Relaxed structures: Fe4Pt5Ni

Films of Fe4Pt5Ni were cut with (110) or (101) faces. Each has the bulk's composition, and bare surfaces. Indices refer to the conventional cell of the ordered crystal (P4/mmm). On the tetragonal axes of the simpler crystal in which Fe and Ni aren't told apart, (110) is of the type {110} and (101) is of the type {501}. The in-plane lattice was held at the bulk's, and all atoms relaxed.

Fe4Pt5Ni (P4/mmm), spin-polarized, relaxed in PBEsol:
{"group": "P4/mmm", "cell": {"a": 2.684, "c": 18.449}, "sites": [["Fe", "2g", 0, 0, 0.1977], ["Fe", "2g", 0, 0, 0.3992], ["Ni", "1a", 0, 0, 0], ["Pt", "1d", 0.5, 0.5, 0.5], ["Pt", "2h", 0.5, 0.5, 0.0985], ["Pt", "2h", 0.5, 0.5, 0.2986]]}

The (110) surface of Fe4Pt5Ni (P4/mmm), 7.6 Å film, spin-polarized, relaxed in PBEsol:
40
Lattice="18.4526 0 0 0 3.7968 0 0 0 18.6891" pbc="T T F"
Pt 1.793 0 6.545
Pt 5.519 0 6.513
Pt 9.226 0 6.524
Pt 12.934 0 6.513
Pt 16.659 0 6.545
Ni 0 1.898 6.624
Fe 3.633 1.898 6.552
Fe 7.375 1.898 6.564
Fe 11.077 1.898 6.564
Fe 14.82 1.898 6.552
Ni 0 0 8.397
Fe 3.667 0 8.357
Fe 7.367 0 8.364
Fe 11.086 0 8.364
Fe 14.786 0 8.357
Pt 1.842 1.898 8.405
Pt 5.51 1.898 8.393
Pt 9.226 1.898 8.401
Pt 12.942 1.898 8.393
Pt 16.61 1.898 8.405
Pt 1.842 0 10.284
Pt 5.51 0 10.296
Pt 9.226 0 10.288
Pt 12.942 0 10.296
Pt 16.61 0 10.284
Ni 0 1.898 10.292
Fe 3.667 1.898 10.332
Fe 7.367 1.898 10.325
Fe 11.086 1.898 10.325
Fe 14.786 1.898 10.332
Ni 0 0 12.065
Fe 3.633 0 12.137
Fe 7.375 0 12.126
Fe 11.077 0 12.126
Fe 14.82 0 12.137
Pt 1.793 1.898 12.144
Pt 16.659 1.898 12.144
Pt 5.519 1.898 12.177
Pt 9.226 1.898 12.165
Pt 12.934 1.898 12.177

The (110) surface of Fe4Pt5Ni (P4/mmm), 7.6 Å film, spin-polarized, relaxed in r2SCAN:
40
Lattice="18.4949 0 0 0 3.8561 0 0 0 18.6891" pbc="T T F"
Fe 7.43 1.928 6.338
Fe 11.065 1.928 6.338
Pt 1.844 0 6.529
Pt 5.595 0 6.475
Pt 9.247 0 6.465
Pt 12.9 0 6.475
Pt 16.651 0 6.529
Fe 3.68 1.928 6.523
Fe 14.815 1.928 6.523
Ni 0 1.928 6.621
Ni 0 0 8.364
Fe 3.72 0 8.356
Fe 7.416 0 8.361
Fe 11.079 0 8.361
Fe 14.775 0 8.356
Pt 1.843 1.928 8.397
Pt 5.599 1.928 8.368
Pt 9.247 1.928 8.367
Pt 12.896 1.928 8.368
Pt 16.652 1.928 8.397
Pt 1.843 0 10.292
Pt 5.599 0 10.321
Pt 9.247 0 10.323
Pt 12.896 0 10.321
Pt 16.652 0 10.292
Ni 0 1.928 10.325
Fe 3.72 1.928 10.333
Fe 7.416 1.928 10.328
Fe 11.079 1.928 10.328
Fe 14.775 1.928 10.333
Ni 0 0 12.068
Fe 3.68 0 12.166
Fe 14.815 0 12.166
Pt 1.844 1.928 12.16
Pt 5.595 1.928 12.214
Pt 9.247 1.928 12.224
Pt 12.9 1.928 12.214
Pt 16.651 1.928 12.16
Fe 7.43 0 12.351
Fe 11.065 0 12.351

The (101) surface of Fe4Pt5Ni (P4/mmm), 10.6 Å film, spin-polarized, relaxed in PBEsol:
40
Lattice="18.6469 0 0 0 2.6847 0 0 0 23.0944" pbc="T T F"
Fe 10.884 0 6.545
Pt 1.925 1.342 6.832
Pt 4.954 1.342 7.106
Fe 14.706 0 7.203
Pt 8.894 1.342 7.396
Ni 18.519 0 7.71
Pt 12.617 1.342 7.846
Fe 6.823 0 8.223
Pt 16.472 1.342 8.45
Fe 3.34 0 8.527
Fe 10.464 0 8.959
Pt 1.329 1.342 9.417
Fe 14.261 0 9.541
Pt 5.209 1.342 9.879
Pt 8.244 1.342 10.086
Ni 17.908 0 10.278
Pt 12.143 1.342 10.543
Fe 2.992 0 10.968
Pt 15.85 1.342 11.115
Fe 10.077 0 11.446
Fe 6.648 0 11.648
Pt 0.875 1.342 11.98
Fe 13.733 0 12.126
Pt 4.582 1.342 12.552
Ni 17.464 0 12.817
Pt 8.481 1.342 13.008
Pt 11.517 1.342 13.216
Fe 2.464 0 13.553
Pt 15.397 1.342 13.677
Fe 6.262 0 14.135
Fe 13.385 0 14.567
Pt 0.253 1.342 14.645
Fe 9.902 0 14.872
Pt 4.108 1.342 15.248
Ni 16.853 0 15.384
Pt 7.831 1.342 15.698
Fe 2.019 0 15.891
Pt 11.771 1.342 15.988
Pt 14.8 1.342 16.263
Fe 5.841 0 16.55

The (101) surface of Fe4Pt5Ni (P4/mmm), 10.6 Å film, spin-polarized, relaxed in r2SCAN:
40
Lattice="18.6947 0 0 0 2.7267 0 0 0 23.0944" pbc="T T F"
Fe 10.955 0 6.507
Pt 1.892 1.363 6.741
Pt 5.058 1.363 7.026
Fe 14.783 0 7.189
Pt 8.935 1.363 7.338
Ni 18.553 0 7.61
Pt 12.694 1.363 7.813
Fe 6.875 0 8.216
Fe 3.366 0 8.404
Pt 16.528 1.363 8.462
Fe 10.521 0 8.909
Pt 1.335 1.363 9.349
Fe 14.298 0 9.557
Pt 5.221 1.363 9.838
Pt 8.285 1.363 10.071
Ni 17.955 0 10.251
Pt 12.173 1.363 10.549
Fe 3.016 0 10.901
Pt 15.9 1.363 11.162
Fe 10.106 0 11.48
Fe 6.662 0 11.614
Pt 0.868 1.363 11.932
Fe 13.752 0 12.193
Pt 4.596 1.363 12.546
Ni 17.508 0 12.843
Pt 8.483 1.363 13.023
Pt 11.547 1.363 13.257
Fe 2.471 0 13.537
Pt 15.434 1.363 13.745
Fe 6.247 0 14.186
Pt 0.24 1.363 14.632
Fe 13.402 0 14.69
Fe 9.894 0 14.879
Pt 4.074 1.363 15.282
Ni 16.91 0 15.484
Pt 7.833 1.363 15.756
Fe 1.986 0 15.906
Pt 11.71 1.363 16.069
Pt 14.877 1.363 16.354
Fe 5.813 0 16.588
